Relaxed structures: Al3N2P

In Al3N2P, every P atom was replaced by As or Sb. Each began in the structure of Al3N2P, and the atoms and the lattice relaxed within its symmetry.

Al3N2As (P3m1), relaxed in PBEsol (our DFT code):
{"group": "P3m1", "cell": {"a": 3.282, "c": 8.724}, "sites": [["Al", "1a", 0, 0, 0.9515], ["Al", "1b", "1/3", "2/3", 0.3931], ["Al", "1c", "2/3", "1/3", 0.6712], ["As", "1a", 0, 0, 0.2342], ["N", "1b", "1/3", "2/3", 0.609], ["N", "1c", "2/3", "1/3", 0.891]]}

Al3N2Sb (P3m1), unstable to distortion according to a learned potential, relaxed in PBE (VASP):
{"group": "P3m1", "cell": {"a": 3.113, "c": 11.243}, "sites": [["Al", "1a", 0, 0, 0.9198], ["Al", "1b", "1/3", "2/3", 0.4677], ["Al", "1c", "2/3", "1/3", 0.693], ["N", "1b", "1/3", "2/3", 0.6397], ["N", "1c", "2/3", "1/3", 0.8638], ["Sb", "1a", 0, 0, 0.166]]}

Al3N2As (P3m1), held on the lattice of Al3N2P, relaxed in PBEsol (our DFT code):
{"group": "P3m1", "cell": {"a": 3.292, "c": 8.429}, "sites": [["Al", "1a", 0, 0, 0.9499], ["Al", "1b", "1/3", "2/3", 0.3915], ["Al", "1c", "2/3", "1/3", 0.6698], ["As", "1a", 0, 0, 0.234], ["N", "1b", "1/3", "2/3", 0.6113], ["N", "1c", "2/3", "1/3", 0.8935]]}
